Orthorhombic Pd2Fe2CoPtNi2 from first principles

This crystal was built from MnFePtNi (Pmmm; itself made from PtNi3 by substitution) by replacing Mn by Pd, then making a 1 + 1 superlattice of Pt and Co (001) planes ({100} on the underlying tetragonal axes).

How was it computed?
We optimised the atoms and lattice with plane-wave PBE in VASP, keeping the symmetry. We then ran r2SCAN (Quantum ESPRESSO) on the result. For comparison we relaxed it with the machine-learned potential MACE-MPA-0.

Computing times, on virtual CPUs of a shared server
Method | k-points | One run
PBE (VASP) | 10×9×5 | not given
r2SCAN (Quantum ESPRESSO) | 10×9×5 | 28 min on 16 CPUs
MACE-MPA-0 | n/a | 1 s on 1 CPU
One run is the wall time to compute the 8-atom cell from scratch, at fixed geometry with those k-points, plus any analysis of its bands, orbitals and charges, which differs between methods.

The density of states is a broadened average over interpolated bands, and can be 20% or more from the value at the Fermi level itself. Bulk Pd2Fe2CoPtNi2 (1 + 1 superlattice) was computed with parallel spins. At its relaxed geometry under PBE, one antiparallel start ends about 110 meV per magnetic atom higher, and no other order was tried.

Where are the atoms?
The crystal is orthorhombic (Pmmm). Its primitive cell in extended XYZ format, in Å:
8
Lattice="3.6448 0 0 0 3.7405 0 0 0 7.6367" pbc="T T T"
Pd 0 1.87 1.833
Pd 0 1.87 5.804
Fe 1.822 1.87 0
Fe 1.822 1.87 3.818
Ni 1.822 0 1.833
Ni 1.822 0 5.803
Co 0 0 0
Pt 0 0 3.818

What is known of its stability?
At 0 K, MACE-MPA-0 finds no imaginary vibration in a supercell of 32 atoms.

What does the calculation predict?
Formation energy (eV/atom): PBE gives −0.080, MACE-MPA-0 gives −0.079
Spin moment per atom (μB): PBE gives 1.28, r2SCAN gives 1.40
Volume per atom (Å³): PBE gives 13.01, MACE-MPA-0 gives 13.13
Bulk modulus (GPa): MACE-MPA-0 gives 189
Density of states within 0.4 eV of E_F (states/eV per atom): PBE gives 0.89, r2SCAN gives 0.58

It has no band gap in PBE, and the states at the Fermi level are mainly Ni d, Fe d and Co d.